Crystal record: BiVO4 (C2/m)

BiVO4 was modelled from InVO4 (C2/m) by replacing In by Bi.

The geometry is from HSE06 (our DFT code, 420 eV cutoff) under symmetry constraints. Single-point runs followed with LDA+U (VASP; U = 3.25 eV on V d). Values from r2SCAN (our DFT code) follow a separate relaxation.

Computing times, on virtual CPUs of a shared AMD EPYC server
Method | k-points | One run
HSE06 (our DFT code) | 3×3×3 | 50 s on 4 CPUs
r2SCAN (our DFT code) | 3×3×3 | 64 s on 1 CPU
LDA+U (VASP) | 3×3×3 | not given
r2SCAN (our DFT code, second run) | 3×3×3 | 37 s on 1 CPU
r2SCAN0 (our DFT code) | 3×3×3 | 66 s on 4 CPUs
One run is the wall time to compute the 24-atom cell from scratch, at fixed geometry with those k-points, plus any analysis of its bands, orbitals and charges, which differs between methods. Semilocal runs correct the energies, forces and stresses of HSE06 (our DFT code) and r2SCAN0 (our DFT code) for a coarse k-mesh, and a single run's time leaves them out.

A machine-learned potential finds that this structure, once disturbed, distorts and gains at least 15 meV per atom. Spin-orbit coupling is left out of the properties listed below, though the crystal holds Bi. The HSE06 k-mesh is coarse, which can put its gap about 0.05 eV off.

Property | Method and value
Band gap (eV) | HSE06 gives 3.85, r2SCAN gives 2.93, LDA+U gives 2.75
Formation energy (eV/atom) | HSE06 gives −1.929, r2SCAN gives −2.052
Volume per atom (Å³) | HSE06 gives 16.47, r2SCAN gives 15.78
Harmonic-mean electron mass (m_e) | r2SCAN gives 1.429, LDA+U gives 1.867
Harmonic-mean hole mass (m_e) | r2SCAN gives 2.02, LDA+U gives 1.70

In HSE06 the gap is indirect. SOGGA11 in the program VASP has no result, as its relaxation didn't settle in 14 steps.

A sample of this composition has been made, with a cell that fits C2/c (quoted by Mohamed et al., 2019).

At 0 K, HSE06 finds it unstable, with imaginary vibration at the zone centre (down to 91i cm⁻¹).

Monoclinic, C2/m (No. 12), with a = 10.776 Å, b = 10.127 Å, c = 7.352 Å, β = 99.8°
O 4i (0.1472, 0, 0.006), 4i (0.2279, 0, 0.667), 8j (0.0471, 0.1655, 0.327), 8j (0.3777, 0.1492, 0.403), 8j (0.1410, 0.3619, 0.034)
V 4h (0, 0.2580, 1/2), 4i (0.7236, 0, 0.102)
Bi 4g (0, 0.2053, 0), 4i (0.2274, 0, 0.378)